Relaxed structures: BaPdGe2

Films of BaPdGe2 were cut with (10-10) or (11-20) faces. Each has the bulk's composition, and bare surfaces. Indices refer to the conventional cell of the ordered crystal (R-3m). The in-plane lattice was held at the bulk's, and all atoms relaxed.

BaPdGe2 (R-3m), relaxed in PBEsol:
{"group": "R-3m", "cell": {"a": 4.278, "c": 17.512}, "sites": [["Ba", "3a", 0, 0, 0], ["Ge", "6c", 0, 0, 0.2089], ["Pd", "3b", 0, 0, 0.5]]}

The (10-10) surface of BaPdGe2 (R-3m), 12.4 Å film, relaxed in r2SCAN:
40
Lattice="4.3076 0 0 0 17.8471 0 0 0 24.1167" pbc="T T F"
Ba 2.154 11.806 6.391
Ge 2.154 8.441 6.538
Ge 2.154 15.147 6.514
Pd 2.154 3.171 6.782
Ba 0 6.019 7.507
Ge 0 9.603 7.591
Pd 0 14.848 7.6
Ge 0 2.494 7.722
Ba 2.154 0.078 8.547
Ge 2.154 13.999 8.903
Ge 2.154 3.936 9.119
Pd 2.154 8.881 9.061
Ge 0 15.605 9.989
Pd 0 3.045 10.204
Ba 0 11.847 10.163
Ge 0 8.209 10.293
Pd 2.154 14.928 11.305
Ge 2.154 2.247 11.363
Ge 2.154 9.664 11.5
Ba 2.154 5.961 11.604
Ba 0 17.835 12.513
Ge 0 14.132 12.616
Ge 0 3.702 12.754
Pd 0 8.868 12.812
Ge 2.154 15.588 13.824
Pd 2.154 2.904 13.913
Ba 2.154 11.949 13.954
Ge 2.154 8.191 14.128
Ge 0 2.013 14.998
Pd 0 14.915 15.056
Ge 0 9.798 15.213
Ba 0 5.871 15.569
Ge 2.154 3.455 16.395
Pd 2.154 8.948 16.517
Ge 2.154 14.193 16.526
Ba 2.154 17.777 16.61
Pd 0 2.778 17.335
Ge 0 8.649 17.603
Ge 0 15.355 17.578
Ba 0 11.991 17.726

The (10-10) surface of BaPdGe2 (R-3m), 12.4 Å film, relaxed in PBEsol:
40
Lattice="4.278 0 0 0 17.511 0 0 0 24.1167" pbc="T T F"
Ba 2.139 11.583 6.468
Ge 2.139 8.263 6.556
Ge 2.139 14.876 6.558
Pd 2.139 3.081 6.807
Ba 0 5.892 7.537
Ge 0 9.421 7.651
Pd 0 14.549 7.653
Ge 0 2.426 7.758
Ba 2.139 0.065 8.619
Ge 2.139 13.725 8.952
Ge 2.139 3.879 9.131
Pd 2.139 8.706 9.061
Ge 0 15.326 10.036
Pd 0 2.991 10.214
Ba 0 11.62 10.189
Ge 0 8.018 10.274
Pd 2.139 14.642 11.337
Ge 2.139 2.189 11.373
Ge 2.139 9.488 11.495
Ba 2.139 5.849 11.597
Ba 0 17.499 12.52
Ge 0 13.86 12.622
Ge 0 3.648 12.743
Pd 0 8.706 12.78
Ge 2.139 15.33 13.842
Pd 2.139 2.846 13.903
Ba 2.139 11.727 13.928
Ge 2.139 8.022 14.081
Ge 0 1.958 14.986
Pd 0 14.641 15.055
Ge 0 9.623 15.165
Ba 0 5.772 15.497
Ge 2.139 3.411 16.359
Pd 2.139 8.799 16.464
Ge 2.139 13.927 16.465
Ba 2.139 17.456 16.58
Pd 0 2.756 17.31
Ge 0 8.472 17.559
Ba 0 11.765 17.649
Ge 0 15.084 17.56

The (11-20) surface of BaPdGe2 (R-3m), 12.8 Å film, relaxed in r2SCAN:
24
Lattice="6.4479 0.029 0 -2.9086 6.8706 0 0 0 23.6971" pbc="T T F"
Ba -1.454 3.435 6.199
Ge 1.751 2.123 6.463
Ge 1.788 4.777 6.463
Pd 3.224 0.014 6.591
Ba 0 0 8.482
Ge 3.42 1.511 8.59
Ge 0.12 5.389 8.59
Pd 1.77 3.45 8.712
Pd 3.224 0.014 10.703
Ge 1.579 2.009 10.807
Ba -1.454 3.435 10.753
Ge 1.961 4.891 10.807
Ba 0 0 12.944
Ge 3.415 1.456 12.89
Ge 0.124 5.444 12.89
Pd 1.77 3.45 12.994
Pd 3.224 0.014 14.986
Ge 1.574 1.953 15.107
Ge 1.965 4.946 15.107
Ba -1.454 3.435 15.215
Pd 1.77 3.45 17.107
Ge 3.242 1.342 17.234
Ge 0.297 5.558 17.234
Ba 0 0 17.498

The (11-20) surface of BaPdGe2 (R-3m), 12.8 Å film, relaxed in PBEsol:
24
Lattice="6.3381 0.001 0 -2.8886 6.8235 0 0 0 23.6971" pbc="T T F"
Ba -1.444 3.412 6.284
Ge 1.716 2.081 6.482
Ge 1.733 4.743 6.482
Pd 3.169 0.001 6.628
Ba 0 0 8.518
Ge 3.371 1.485 8.633
Ge 0.079 5.34 8.633
Pd 1.725 3.412 8.699
Pd 3.169 0.001 10.732
Ge 1.53 1.981 10.797
Ba -1.444 3.412 10.776
Ge 1.919 4.843 10.797
Ba 0 0 12.921
Ge 3.363 1.431 12.9
Ge 0.086 5.393 12.9
Pd 1.725 3.412 12.965
Pd 3.169 0.001 14.998
Ge 1.523 1.928 15.064
Ge 1.926 4.897 15.064
Ba -1.444 3.412 15.179
Pd 1.725 3.412 17.069
Ge 3.178 1.332 17.215
Ge 0.272 5.493 17.215
Ba 0 0 17.413
